Relaxed structures: Fe3Pt4Ni2

Films of Fe3Pt4Ni2 with (100) faces were cut to different thicknesses. Each has the bulk's composition, and bare surfaces. Indices refer to the conventional cell of the ordered crystal (C2/m). The in-plane lattice was held at the bulk's, and all atoms relaxed.

The (100) surface of Fe3Pt4Ni2 (C2/m), 3.9 Å film, spin-polarized, relaxed in r2SCAN:
9
Lattice="3.8305 0 0 0 7.9517 0 0 0 15.7208" pbc="T T F"
Ni 0 5.489 6.569
Pt 0 0.057 6.677
Fe 0 2.717 6.695
Pt 1.915 4.129 7.61
Fe 1.915 6.755 7.86
Pt 1.915 1.429 8.111
Fe 0 2.84 9.026
Pt 0 5.501 9.043
Ni 0 0.069 9.152

The (100) surface of Fe3Pt4Ni2 (C2/m), 3.9 Å film, spin-polarized, relaxed in PBEsol:
9
Lattice="3.7684 0 0 0 7.9021 0 0 0 15.7208" pbc="T T F"
Pt 0 0.056 6.62
Fe 0 2.702 6.703
Ni 0 5.453 6.657
Pt 1.884 4.089 7.68
Fe 1.884 6.713 7.86
Pt 1.884 1.434 8.041
Fe 0 2.821 9.017
Ni 0 0.07 9.064
Pt 0 5.467 9.101

The (100) surface of Fe3Pt4Ni2 (C2/m), 11.8 Å film, spin-polarized, relaxed in r2SCAN:
27
Lattice="3.8305 0 0 0 7.9517 0 0 0 23.5672" pbc="T T F"
Ni 0 5.478 6.578
Pt 0 0.013 6.668
Fe 0 2.752 6.675
Pt 1.915 4.163 7.657
Fe 1.915 6.749 7.781
Pt 1.915 1.467 7.898
Fe 0 2.891 9.098
Ni 0 0.244 9.217
Pt 0 5.463 9.179
Ni 1.915 4.111 10.371
Fe 1.915 1.516 10.459
Pt 1.915 6.839 10.485
Pt 0 2.921 11.694
Fe 0 5.558 11.784
Pt 0 0.243 11.873
Fe 1.915 1.648 13.108
Pt 1.915 4.276 13.082
Ni 1.915 7.004 13.196
Ni 0 2.919 14.35
Pt 0 5.652 14.388
Fe 0 0.273 14.469
Pt 1.915 1.697 15.67
Fe 1.915 4.367 15.786
Pt 1.915 6.952 15.91
Fe 0 0.411 16.893
Pt 0 3.15 16.899
Ni 0 5.638 16.989

The (100) surface of Fe3Pt4Ni2 (C2/m), 11.8 Å film, spin-polarized, relaxed in PBEsol:
27
Lattice="3.7684 0 0 0 7.9021 0 0 0 23.5672" pbc="T T F"
Pt 0 0.026 6.678
Fe 0 2.738 6.729
Ni 0 5.445 6.662
Pt 1.884 4.111 7.72
Fe 1.884 6.693 7.803
Pt 1.884 1.449 7.909
Fe 0 2.848 9.146
Ni 0 0.248 9.24
Pt 0 5.439 9.2
Ni 1.884 4.098 10.409
Fe 1.884 1.522 10.464
Pt 1.884 6.8 10.491
Pt 0 2.897 11.706
Fe 0 5.523 11.784
Pt 0 0.247 11.861
Fe 1.884 1.622 13.103
Pt 1.884 4.246 13.076
Ni 1.884 6.948 13.158
Ni 0 2.896 14.327
Fe 0 0.296 14.422
Pt 0 5.607 14.367
Pt 1.884 1.695 15.659
Fe 1.884 4.353 15.764
Pt 1.884 6.935 15.847
Fe 0 0.406 16.838
Pt 0 3.118 16.889
Ni 0 5.601 16.906

The (100) surface of Fe3Pt4Ni2 (C2/m), 15.7 Å film, spin-polarized, relaxed in r2SCAN:
36
Lattice="3.8305 0 0 0 7.9517 0 0 0 27.4904" pbc="T T F"
Pt 0 0.035 6.648
Ni 0 5.502 6.568
Fe 0 2.771 6.658
Pt 1.915 4.181 7.636
Fe 1.915 6.769 7.766
Pt 1.915 1.483 7.889
Fe 0 2.9 9.084
Ni 0 0.255 9.194
Pt 0 5.474 9.162
Ni 1.915 4.13 10.353
Fe 1.915 1.522 10.451
Pt 1.915 6.845 10.472
Pt 0 2.938 11.663
Fe 0 5.57 11.769
Pt 0 0.252 11.852
Fe 1.915 1.667 13.069
Pt 1.915 4.284 13.073
Ni 1.915 7.002 13.176
Ni 0 2.916 14.314
Fe 0 0.3 14.421
Pt 0 5.634 14.418
Pt 1.915 1.714 15.638
Fe 1.915 4.349 15.722
Pt 1.915 6.98 15.828
Fe 0 0.444 17.039
Pt 0 3.073 17.019
Ni 0 5.788 17.138
Ni 1.915 1.712 18.296
Pt 1.915 4.444 18.328
Fe 1.915 7.018 18.407
Pt 0 0.484 19.601
Fe 0 3.149 19.724
Pt 0 5.737 19.854
Pt 1.915 1.931 20.842
Fe 1.915 7.148 20.833
Ni 1.915 4.416 20.923

The (100) surface of Fe3Pt4Ni2 (C2/m), 15.7 Å film, spin-polarized, relaxed in PBEsol:
36
Lattice="3.7684 0 0 0 7.9021 0 0 0 27.4904" pbc="T T F"
Pt 0 0.026 6.671
Fe 0 2.742 6.721
Ni 0 5.448 6.661
Pt 1.884 4.111 7.718
Fe 1.884 6.692 7.799
Pt 1.884 1.45 7.903
Fe 0 2.847 9.144
Ni 0 0.25 9.233
Pt 0 5.436 9.202
Ni 1.884 4.098 10.407
Fe 1.884 1.517 10.464
Pt 1.884 6.801 10.486
Pt 0 2.898 11.704
Fe 0 5.53 11.791
Pt 0 0.245 11.862
Fe 1.884 1.629 13.087
Pt 1.884 4.256 13.074
Ni 1.884 6.935 13.149
Ni 0 2.922 14.342
Fe 0 0.325 14.404
Pt 0 5.601 14.416
Pt 1.884 1.709 15.628
Fe 1.884 4.327 15.699
Pt 1.884 6.958 15.787
Fe 0 0.437 17.027
Pt 0 3.055 17.004
Ni 0 5.758 17.083
Ni 1.884 1.705 18.257
Pt 1.884 4.42 18.288
Fe 1.884 7.01 18.347
Pt 0 0.504 19.588
Fe 0 3.165 19.691
Pt 0 5.746 19.772
Pt 1.884 1.928 20.819
Ni 1.884 4.408 20.83
Fe 1.884 7.115 20.77
